Sr3InFeO6 (R-3c)

The starting structure is that of Sr3InNiO6 (R-3c), with Ni replaced by Fe.

Method
VASP relaxed the atoms and the lattice in PBE+U, with PBE PAW potentials (O, Fe_pv, Sr_sv, In_d), a 520 eV cutoff, Gaussian smearing of 0.05 eV, U = 5.3 eV on Fe d and 3×3×3 k-points along the computed cell's own vectors. r2SCAN was run once at that geometry, with no U, from the same starting spins. The spins are collinear and spin–orbit coupling is left out, so no moment has an orbital part. An atom's moment is the part within a sphere round it, so the atoms' moments needn't add up to the cell's. In a test, such moments on V to Ni lay typically 0.2 to 0.4 μB from measured ordered moments. In a test, a search of spin orders like the one below ended with antiparallel spins for three in four known antiferromagnets, and with parallel ones for seven in eight ferromagnets.

Computing times, on virtual CPUs of a shared Intel Xeon server
Method | k-points | Work | Runs | Total CPU time
PBE+U (VASP) | 3×3×3 | 1 cell of 22 atoms, relaxed | 4 | 30 min
r2SCAN (VASP) | 3×3×3 | 1 cell of 22 atoms, fixed geometry | 1 | 23 min
A total includes any relaxation, mostly from another method's geometry, and further runs for band edges, spin states, other properties or references, whose cells and meshes can differ.

The PBE+U formation energy is against the pure elements, each relaxed by the same method but with no U on Fe. It includes the fitted corrections of Wang et al. (2021) that the Materials Project uses: −0.687 eV for each O and −2.256 eV for each Fe. In a test on known compounds, such values lay typically 0.05 eV per atom from measured enthalpies, and over 0.18 in one case of ten. It doesn't show whether the crystal is stable against other compounds.

Results
Property | Method and value
Net spin moment of the 22-atom cell | PBE+U gives 0.00 μB, r2SCAN gives 0.00 μB
Formation energy | PBE+U gives −2.578 eV/atom
Volume | PBE+U gives 14.41 Å³ per atom

In PBE+U the state given has antiparallel spins that cancel, and a gap at the computed k-points. Its spins started with sizes of 5 μB on Fe. The crystal was first relaxed from a start with parallel spins, and one other pattern of signs was then tried at that geometry. That lay 3 meV per atom of Fe below the first state, so it was relaxed in its turn and is the one given. The first had parallel spins, with a net moment of 10.00 μB for this cell. So small a difference leaves the true order open. The relaxation kept the symmetry of the atoms and their starting spins. Any distortions of under 0.02 Å were then averaged out.

Structure
The crystal is trigonal (R-3c). Its 22-atom cell in extended XYZ format, in Å:
22
Lattice="4.9238 2.8427 3.7749 -4.9238 2.8427 3.7749 0 -5.6855 3.7749" pbc="T T T"
O -3.306 -3.023 6.278
O -0.965 4.374 6.278
O 4.271 -1.351 6.278
O 0.653 1.491 4.39
O 0.965 -1.311 4.39
O -1.618 -0.18 4.39
O 3.306 3.023 5.047
O 0.965 -4.374 5.047
O -4.271 1.351 5.047
O -0.653 -1.491 6.934
O -0.965 1.311 6.934
O 1.618 0.18 6.934
Fe 0 0 0
Fe 0 0 5.662
Sr -1.33 -2.843 4.719
Sr -1.797 2.574 4.719
Sr 3.127 0.269 4.719
Sr 1.797 -2.574 6.606
Sr -3.127 -0.269 6.606
Sr 1.33 2.843 6.606
In 0 0 8.493
In 0 0 2.831

Spin moments in μB, in the same order of atoms:
PBE+U: 0.09 0.09 0.09 −0.09 −0.09 −0.09 0.09 0.09 0.09 −0.09 −0.09 −0.09 4.25 −4.25 0.00 0.00 0.00 0.00 0.00 0.00 0.00 0.00
r2SCAN: 0.11 0.11 0.11 −0.11 −0.11 −0.11 0.11 0.11 0.11 −0.11 −0.11 −0.11 4.08 −4.08 0.00 0.00 0.00 0.00 0.00 0.00 0.00 0.00